Computed properties of TiSn3S8 (P2/m)

The starting structure is that of SnS2 (P-3m1), with 1/4 of the Sn replaced by Ti in one ordered arrangement.

The geometry is from HSE06+D3 (VASP, 450 eV cutoff) under symmetry constraints. Values from r2SCAN+D3(BJ) (VASP) and the machine-learned potential PET-OMAD-S+D3(BJ) follow a separate relaxation.

Computing times, on virtual CPUs of a shared Intel Xeon server
Method | k-points | One run
HSE06+D3 (VASP) | 3×5×2 | 12 min on 16 CPUs
r2SCAN+D3(BJ) (VASP) | 4×7×2 | 4.5 min on 2 CPUs
r2SCAN (VASP) | 4×7×2 | 5.9 min on 1 CPU
TASK (VASP) | 4×7×2 | 50 min on 1 CPU
N12-SX (VASP) | 2×4×1 | 5 min on 4 CPUs
PET-OMAD-S+D3(BJ) | n/a | under 1 s on 1 CPU
One run is the wall time to compute the 12-atom cell from scratch, at fixed geometry with those k-points, plus any analysis of its bands, orbitals and charges, which differs between methods. Semilocal runs correct the energies, forces and stresses of HSE06+D3 (VASP) for a coarse k-mesh, and a single run's time leaves them out.

The formation energy's elemental references include the S8 molecule. HSE06+D3 (VASP): In tests on layered crystals, this functional mostly had a layer's own lattice within 1%, but put the layers 2 to 3% too far apart. The HSE06+D3 k-mesh is coarse, which can put its gap about 0.05 eV off.

Property | HSE06+D3 | r2SCAN+D3(BJ) | PET-OMAD-S+D3(BJ)
Band gap (eV) | 1.19 | 0.50 | n/a
Formation energy (eV/atom) | n/a | −0.789 | −0.773
Volume per atom (Å³) | 22.53 | 22.15 | 20.08
Bulk modulus (GPa) | n/a | n/a | 47
Harmonic-mean electron mass (m_e) | n/a | 0.750 | n/a

In HSE06+D3 the gap is indirect; the valence edge is mainly S p. Rev-vdW-DF2 in the program VASP disagrees on the band gap, giving 0.07 eV. Local-orbital LDA in the program SIESTA disagrees on the band gap, giving 0.12 eV.

At 0 K, PET-OMAD-S+D3(BJ) finds no imaginary vibration in a supercell of 48 atoms.

The crystal is monoclinic, P2/m (No. 10), with a = 6.029 Å, b = 3.583 Å, c = 12.516 Å, β = 90.6°. Its sites are S 2m (0.230, 0, 0.5759), 2n (0.239, 1/2, 0.3420), 2m (0.243, 0, 0.0849), 2n (0.761, 1/2, 0.1690); Ti 1f (0, 1/2, 1/2); Sn 2m (0.003, 0, 0.2539), 1b (0, 1/2, 0).